K3CeAs2S8 (P21/c)

This crystal was derived from K3CeP2S8 (P21/c) by replacing P by As.

How was it computed?
The geometry is from PBEsol (VASP, 500 eV cutoff) under symmetry constraints. Single-point runs followed with the hybrid HSE06 (VASP).

Computing times, on virtual CPUs of a shared AMD EPYC server
Method | k-points | One run
PBEsol (VASP) | 2×1×2 | not given
MVS (VASP) | 2×1×2 | not given
HSEsol (our DFT code) | 1×1×1 | 21 min on 8 CPUs
HSE06 (VASP) | 1×1×1 | not given
One run is the wall time to compute the 56-atom cell from scratch, at fixed geometry with those k-points, plus any analysis of its bands, orbitals and charges, which differs between methods.

The formation energy's elemental references include the S8 molecule. Bulk K3CeAs2S8 was computed with parallel spins. At its relaxed geometry under PBEsol, one antiparallel start ends within 15 meV per magnetic atom, so the true order is left open.

Where are the atoms?
The crystal is monoclinic, P21/c (No. 14), with a = 9.405 Å, b = 16.758 Å, c = 9.748 Å, β = 93.9°. Its sites are As 4e (0.475, 0.4005, 0.279), 4e (0.002, 0.5924, 0.255); S 4e (0.230, 0.0932, 0.275), 4e (0.305, 0.8688, 0.154), 4e (0.095, 0.4741, 0.233), 4e (0.101, 0.6874, 0.147), 4e (0.535, 0.0297, 0.169), 4e (0.331, 0.3365, 0.410), 4e (0.424, 0.3737, 0.066), 4e (0.974, 0.1100, 0.019); K 4e (0.128, 0.2842, 0.127), 4e (0.620, 0.2163, 0.130), 4e (0.724, 0.4561, 0.002); Ce 4e (0.240, 0.0158, 0.014).

What does the calculation predict?
Property | PBEsol | HSE06
Band gap (eV) | 0.00 | 2.53
Formation energy (eV/atom) | −0.894 | n/a
Spin moment per atom (μB) | 0.07 | 0.07
Volume per atom (Å³) | 27.37 | n/a

It has no band gap in PBEsol. The machine-learned potential MACE-MPA-0 disagrees on the volume per atom, giving 29.60 Å³. PBEsol+U in our DFT code has no result, as it didn't converge within the allowed steps. Local-orbital PBEsol in the program CP2K has no result, as it didn't converge within the allowed steps.

What is known of its stability?
At 0 K, the machine-learned potential MACE-MPA-0 finds no imaginary vibration at the zone centre.